Computed properties of Li2Cd2Ag (P4/n)

Li2Cd2Ag was built from Au4Ag (I4/m) by replacing Au by Li, then making a 2 + 2 superlattice of Li and Cd (001) planes.

We optimised the atoms and lattice with plane-wave r2SCAN in VASP, keeping the symmetry. For comparison we relaxed it with PBEsol (Quantum ESPRESSO) and the machine-learned potential PET-MAD-S 1.6.

Computing times, on virtual CPUs of a shared Intel Xeon server
Method | k-points | One run
r2SCAN (VASP) | 5×5×4 | not given
r2SCAN (GPAW) | 5×5×4 | 4.9 min on 8 CPUs
PBEsol (Quantum ESPRESSO) | 5×5×4 | not given
PET-MAD-S 1.6 | n/a | under 1 s on 1 CPU
One run is the wall time to compute the 20-atom cell from scratch, at fixed geometry with those k-points, plus any analysis of its bands, orbitals and charges, which differs between methods.

The cell's proportions changed by 38% as it relaxed. The density of states is a broadened average over interpolated bands, and can be 20% or more from the value at the Fermi level itself.

Tetragonal, P4/n (No. 85, origin choice 1), with a = 7.255 Å, c = 6.809 Å
Ag 2c (0, 1/2, 0.151), 2c (1/2, 0, 0.402)
Cd 8g (0.403, 0.296, 0.141)
Li 8g (0.102, 0.208, 0.378)

Method | Formation energy (eV/atom) | Volume per atom (Å³) | Bulk modulus (GPa) | Density of states within 0.4 eV of E_F (states/eV per atom)
r2SCAN | −0.184 | 17.92 | n/a | 0.28
PBEsol | −0.190 | 17.21 | n/a | 0.29
PET-MAD-S 1.6 | −0.183 | 17.87 | 42 | n/a

It has no band gap in r2SCAN. MS-PBEl in the program VASP has no result, as its relaxation didn't settle in 14 steps.

At 0 K, PET-MAD-S 1.6 finds no imaginary vibration in a supercell of 40 atoms.